Crystal record: Co2PtMn (Cm)

Co2PtMn was modelled from Co2PtNi (Cm; itself made from Ni by substitution) by replacing Ni by Mn.

How was it computed?
PBEsol: plane-wave DFT (VASP), gave the structure
PET-OMat-S: machine-learned potential, relaxed for itself

Computing times, on virtual CPUs of a shared Intel Xeon server
Method | k-points | One run
PBEsol (VASP) | 14×14×8 | 2.5 min on 8 CPUs
PET-OMat-S | n/a | under 1 s on 1 CPU
One run is the wall time to compute the 4-atom cell from scratch, at fixed geometry with those k-points, plus any analysis of its bands, orbitals and charges, which differs between methods.

The formation energy's elemental references include antiferromagnetic fcc Mn. The Fermi velocity is from interpolated bands, which at times puts it 10 to 20% too low. The density of states is a broadened average over interpolated bands, and can be 20% or more from the value at the Fermi level itself. Bulk Co2PtMn was computed with parallel spins. At its relaxed geometry under PBEsol, one antiparallel start ends within 15 meV per magnetic atom, so the true order is left open.

Where are the atoms?
The crystal is monoclinic (Cm). Its primitive cell in extended XYZ format, in Å:
4
Lattice="4.226 -1.3128 -0.0403 4.226 1.3128 -0.0403 -0.8105 0 4.3167" pbc="T T T"
Co 0.02 0 0.091
Co 6.117 0 0.975
Mn 3.803 0 2.071
Pt 1.522 0 3.217

What does the calculation predict?
Property | PBEsol | PET-OMat-S
Formation energy (eV/atom) | 0.018 | −0.045
Spin moment per atom (μB) | 1.37 | n/a
Volume per atom (Å³) | 11.95 | 12.77
Bulk modulus (GPa) | n/a | 162
Density of states at E_F (states/eV per atom) | 1.59 | n/a
Mean Fermi velocity (10⁵ m/s) | 2.0 | n/a

It has no band gap in PBEsol, and the states at the Fermi level are mainly Co d and Mn d.

What is known of its stability?
At 0 K, PET-OMat-S finds no imaginary vibration in a supercell of 32 atoms.